Relaxed structures: Cd6SeTe5

One point defect at a time was put into Cd6SeTe5: Te vacancy (site 4 of 5); O interstitial. The perfect cell has 24 atoms. Its lattice was held, and the atoms relaxed.

Cd6SeTe5 (P1), relaxed in HSE06:
24
Lattice="-0.0018 4.5904 7.511 0.0012 4.5904 -7.511 -11.9167 -2.2944 0.0024" pbc="T T T"
Te -2.589 4.59 -6.582
Cd -6.62 2.296 -3.721
Cd -10.728 4.591 -3.71
Cd -2.52 4.59 -3.721
Te -9.32 2.296 -2.809
Se -1.348 2.295 -2.848
Te -5.223 4.591 -2.807
Se -1.348 6.886 -2.848
Cd -1.328 2.295 -0.165
Cd -1.328 6.886 -0.165
Cd -5.268 0 0.029
Cd -9.289 2.296 0.025
Cd -5.269 4.591 0.029
Cd -9.289 6.886 0.025
Te -2.59 4.59 0.929
Te -10.642 0.001 0.955
Te -6.624 2.296 0.958
Te -10.643 4.591 0.955
Te -6.624 6.886 0.958
Cd -6.622 2.296 3.79
Cd -10.729 4.591 3.801
Cd -2.521 4.59 3.79
Te -9.321 2.296 4.702
Te -5.225 4.591 4.704

Cd6SeTe5 (P1), relaxed in r2SCAN+D3(BJ):
24
Lattice="-0.0024 4.558 7.4629 0.0017 4.558 -7.4629 -11.8286 -2.2781 0.0032" pbc="T T T"
Te -2.565 4.558 -6.539
Cd -6.573 2.279 -3.691
Cd -10.652 4.559 -3.687
Cd -2.495 4.558 -3.7
Te -9.254 2.28 -2.788
Se -1.342 2.279 -2.833
Te -5.179 4.559 -2.788
Se -1.343 6.837 -2.833
Cd -1.32 2.279 -0.173
Cd -1.321 6.837 -0.173
Cd -5.228 0.001 0.029
Cd -9.219 2.28 0.026
Cd -5.228 4.559 0.029
Cd -9.22 6.838 0.027
Te -2.567 4.558 0.924
Te -10.567 0.001 0.951
Te -6.574 2.279 0.957
Te -10.567 4.559 0.951
Te -6.575 6.837 0.957
Cd -6.575 2.279 3.772
Cd -10.654 4.559 3.776
Cd -2.497 4.558 3.763
Te -9.256 2.28 4.674
Te -5.181 4.559 4.675

A neutral Te vacancy (site 4 of 5) in Cd6SeTe5 (P1), 24-atom cell, relaxed in HSE06:
23
Lattice="-0.0018 4.5904 7.511 0.0012 4.5904 -7.511 -11.9167 -2.2944 0.0024" pbc="T T T"
Te -2.91 4.527 -6.676
Cd -2.481 4.556 -3.855
Cd -10.728 4.716 -3.781
Cd -6.653 2.284 -3.11
Se -1.342 2.284 -2.862
Te -5.233 4.68 -2.884
Se -1.342 6.868 -2.869
Te -9.409 2.363 -2.806
Cd -1.225 7.056 -0.16
Cd -1.354 2.163 -0.138
Cd -4.965 4.142 -0.145
Cd -5.984 -0.668 0.121
Cd -9.44 2.469 0.067
Cd -8.533 7.234 0.154
Te -6.678 2.201 0.845
Te -10.611 0.028 0.903
Te -2.457 4.629 0.914
Te -10.472 4.94 0.899
Cd -6.771 2.414 3.651
Cd -10.716 4.588 3.714
Cd -2.516 4.576 3.796
Te -5.233 4.521 4.747
Te -9.332 2.36 4.787

A neutral Te vacancy (site 4 of 5) in Cd6SeTe5 (P1), 24-atom cell, relaxed in PBEsol:
23
Lattice="-0.0024 4.5393 7.4306 0.0014 4.5393 -7.4306 -11.778 -2.2684 0.0031" pbc="T T T"
Te -2.906 4.47 -6.613
Cd -2.457 4.501 -3.815
Cd -10.598 4.672 -3.753
Cd -6.568 2.26 -3.058
Te -5.177 4.653 -2.869
Te -9.308 2.338 -2.782
Se -1.329 2.255 -2.836
Se -1.325 6.782 -2.842
Cd -1.207 6.98 -0.162
Cd -1.355 2.136 -0.142
Cd -4.925 4.123 -0.148
Cd -5.883 -0.681 0.144
Cd -9.337 2.449 0.061
Cd -8.398 7.15 0.179
Te -6.6 2.153 0.818
Te -10.485 0.017 0.878
Te -2.421 4.581 0.904
Te -10.339 4.911 0.886
Cd -6.708 2.401 3.596
Cd -10.59 4.531 3.671
Cd -2.49 4.517 3.755
Te -5.167 4.457 4.728
Te -9.227 2.334 4.77

A neutral Te vacancy (site 4 of 5) in Cd6SeTe5 (P1), 24-atom cell, relaxed in r2SCAN:
23
Lattice="-0.0022 4.586 7.5041 0.0015 4.586 -7.504 -11.9021 -2.2921 0.003" pbc="T T T"
Te -2.915 4.519 -6.672
Cd -2.477 4.551 -3.85
Cd -10.717 4.721 -3.785
Cd -6.646 2.286 -3.097
Se -1.345 2.281 -2.859
Te -5.231 4.69 -2.887
Se -1.342 6.859 -2.868
Te -9.405 2.362 -2.811
Cd -1.216 7.054 -0.164
Cd -1.358 2.159 -0.14
Cd -4.963 4.149 -0.147
Cd -5.96 -0.686 0.135
Cd -9.437 2.465 0.062
Cd -8.485 7.22 0.175
Te -6.671 2.192 0.832
Te -10.595 0.018 0.895
Te -2.449 4.629 0.913
Te -10.451 4.942 0.899
Cd -6.778 2.42 3.635
Cd -10.708 4.578 3.71
Cd -2.515 4.569 3.795
Te -5.229 4.514 4.748
Te -9.325 2.358 4.802

A neutral Te vacancy (site 4 of 5) in Cd6SeTe5 (P1), 24-atom cell, relaxed in r2SCAN+D3(BJ):
23
Lattice="-0.0024 4.558 7.4629 0.0017 4.558 -7.4629 -11.8286 -2.2781 0.0032" pbc="T T T"
Te -2.905 4.485 -6.634
Cd -2.465 4.529 -3.823
Cd -10.649 4.703 -3.775
Cd -6.602 2.283 -3.131
Te -5.205 4.682 -2.879
Se -1.334 6.819 -2.854
Se -1.344 2.269 -2.843
Te -9.349 2.351 -2.811
Cd -1.198 7.01 -0.165
Cd -1.359 2.149 -0.14
Cd -4.962 4.164 -0.141
Cd -9.375 2.438 0.049
Cd -5.885 -0.708 0.165
Cd -8.402 7.141 0.213
Te -6.624 2.167 0.818
Te -10.525 -0.001 0.879
Te -2.44 4.608 0.908
Te -10.375 4.906 0.9
Cd -6.751 2.42 3.603
Cd -10.643 4.541 3.699
Cd -2.512 4.542 3.774
Te -5.204 4.492 4.733
Te -9.269 2.341 4.805

A neutral O interstitial in Cd6SeTe5 (P1), 24-atom cell, relaxed in HSE06:
25
Lattice="-0.0018 4.5904 7.511 0.0012 4.5904 -7.511 -11.9167 -2.2944 0.0024" pbc="T T T"
O -2.3 3.729 -5.328
Cd -6.697 2.262 -3.692
Cd -10.723 4.512 -3.707
Cd -2.606 4.456 -3.381
Se -1.383 6.813 -3.022
Te -9.387 2.211 -2.778
Te -5.347 4.559 -2.743
Se -1.37 2.163 -2.64
Cd -1.309 6.722 -0.391
Cd -5.488 -0.061 -0.006
Cd -9.362 2.294 0.05
Cd -1.32 2.279 0.023
Cd -9.366 6.801 0.013
Cd -5.325 4.542 0.08
Te -2.697 -0.15 0.468
Te -2.639 4.594 0.946
Te -10.619 -0.051 0.986
Te -6.704 2.26 0.99
Te -10.761 4.551 0.972
Te -6.721 6.817 0.993
Cd -6.708 2.262 3.817
Cd -10.86 4.544 3.824
Cd -2.561 4.604 3.803
Te -9.398 2.255 4.705
Te -5.291 4.555 4.676

A neutral O interstitial in Cd6SeTe5 (P1), 24-atom cell, relaxed in PBEsol:
25
Lattice="-0.0024 4.5393 7.4306 0.0014 4.5393 -7.4306 -11.778 -2.2684 0.0031" pbc="T T T"
O -2.214 3.576 -5.27
Cd -10.581 4.465 -3.673
Cd -6.623 2.234 -3.643
Cd -2.581 4.381 -3.358
Se -1.375 6.729 -3.063
Te -9.282 2.184 -2.743
Te -5.287 4.518 -2.727
Se -1.362 2.135 -2.571
Cd -1.295 6.641 -0.461
Cd -5.424 -0.059 0.028
Cd -9.259 6.725 0.01
Cd -9.261 2.3 0.055
Cd -1.315 2.261 0.079
Cd -5.252 4.492 0.068
Te -2.655 -0.168 0.467
Te -2.604 4.577 0.941
Te -10.478 -0.038 0.972
Te -6.629 2.25 0.983
Te -10.67 4.519 0.962
Te -6.647 6.73 0.99
Cd -6.634 2.257 3.78
Cd -10.757 4.502 3.783
Cd -2.534 4.567 3.768
Te -9.295 2.244 4.651
Te -5.224 4.512 4.652

A neutral O interstitial in Cd6SeTe5 (P1), 24-atom cell, relaxed in r2SCAN:
25
Lattice="-0.0022 4.586 7.5041 0.0015 4.586 -7.504 -11.9021 -2.2921 0.003" pbc="T T T"
O -2.242 3.659 -5.323
Cd -6.694 2.254 -3.684
Cd -10.708 4.512 -3.701
Cd -2.591 4.421 -3.384
Se -1.392 6.797 -3.057
Te -9.383 2.209 -2.774
Te -5.334 4.559 -2.768
Se -1.37 2.147 -2.605
Cd -1.314 6.722 -0.427
Cd -5.485 -0.064 0.023
Cd -9.357 6.798 0.008
Cd -9.356 2.312 0.052
Cd -1.321 2.284 0.064
Cd -5.312 4.537 0.055
Te -2.69 -0.153 0.488
Te -2.637 4.611 0.945
Te -10.594 -0.042 0.988
Te -6.698 2.27 0.987
Te -10.768 4.561 0.968
Te -6.717 6.797 0.994
Cd -6.702 2.275 3.813
Cd -10.868 4.548 3.815
Cd -2.559 4.606 3.8
Te -9.392 2.264 4.696
Te -5.28 4.555 4.693

A neutral O interstitial in Cd6SeTe5 (P1), 24-atom cell, relaxed in r2SCAN+D3(BJ):
25
Lattice="-0.0024 4.558 7.4629 0.0017 4.558 -7.4629 -11.8286 -2.2781 0.0032" pbc="T T T"
O -2.23 3.582 -5.288
Cd -6.657 2.24 -3.661
Cd -10.634 4.488 -3.68
Cd -2.573 4.375 -3.36
Se -1.392 6.753 -3.084
Te -9.329 2.192 -2.756
Te -5.303 4.537 -2.764
Se -1.364 2.126 -2.554
Cd -1.305 6.683 -0.47
Cd -5.451 -0.066 0.034
Cd -5.268 4.507 0.043
Cd -9.296 6.755 0.003
Cd -9.297 2.314 0.054
Cd -1.31 2.266 0.111
Te -2.67 -0.165 0.498
Te -2.613 4.6 0.937
Te -10.51 -0.037 0.986
Te -6.652 2.263 0.982
Te -10.718 4.542 0.96
Te -6.673 6.747 0.99
Cd -6.663 2.275 3.792
Cd -10.821 4.526 3.79
Cd -2.545 4.595 3.773
Te -9.338 2.262 4.666
Te -5.243 4.533 4.676
